Relaxed structures: YScInN3

Films of YScInN3 with (010) faces were cut to different thicknesses. Each has the bulk's composition, and bare surfaces. Indices refer to the conventional cell of the ordered crystal (Imm2). The in-plane lattice was held at the bulk's, and all atoms relaxed.

The (010) surface of YScInN3 (Imm2), 4.7 Å film, relaxed in PBEsol (VASP):
12
Lattice="3.3101 0 0 0 9.8235 0 0 0 15.3471" pbc="T T F"
N 0 0.091 6.374
Y 1.655 8.208 6.397
Sc 1.655 1.662 6.613
N 0 6.504 6.593
N 0 3.217 6.672
In 1.655 4.877 6.685
Sc 0 6.574 8.734
N 1.655 8.128 8.675
In 0 9.789 8.662
N 1.655 1.593 8.754
Y 0 3.296 8.95
N 1.655 5.003 8.973

The (010) surface of YScInN3 (Imm2), 7.0 Å film, relaxed in PBEsol (VASP):
18
Lattice="3.3101 0 0 0 9.8235 0 0 0 17.6942" pbc="T T F"
N 0 0.078 6.548
N 0 3.18 6.507
In 1.655 4.893 6.538
Y 1.655 8.185 6.538
Sc 1.655 1.659 6.633
N 0 6.513 6.554
In 0 0.018 8.847
N 1.655 1.69 8.847
Y 0 3.358 8.847
N 1.655 5.009 8.847
Sc 0 6.522 8.847
N 1.655 8.062 8.847
N 0 0.078 11.146
Sc 1.655 1.659 11.062
N 0 6.513 11.14
N 0 3.18 11.187
In 1.655 4.893 11.156
Y 1.655 8.185 11.156

The (010) surface of YScInN3 (Imm2), 9.4 Å film, relaxed in PBEsol (VASP):
24
Lattice="3.3101 0 0 0 9.8235 0 0 0 20.0412" pbc="T T F"
N 0 0.078 6.488
Y 1.655 8.187 6.484
Sc 1.655 1.677 6.631
N 0 3.199 6.562
In 1.655 4.872 6.592
N 0 6.491 6.584
In 0 0.031 8.771
N 1.655 1.668 8.815
Sc 0 6.53 8.814
N 1.655 8.064 8.762
Y 0 3.317 8.928
N 1.655 5.003 8.937
N 0 0.091 11.104
Y 1.655 8.229 11.113
Sc 1.655 1.619 11.227
N 0 6.58 11.226
N 0 3.152 11.279
In 1.655 4.943 11.27
Sc 0 6.589 13.41
In 0 9.784 13.449
N 1.655 1.579 13.457
N 1.655 8.111 13.479
Y 0 3.275 13.557
N 1.655 4.99 13.553
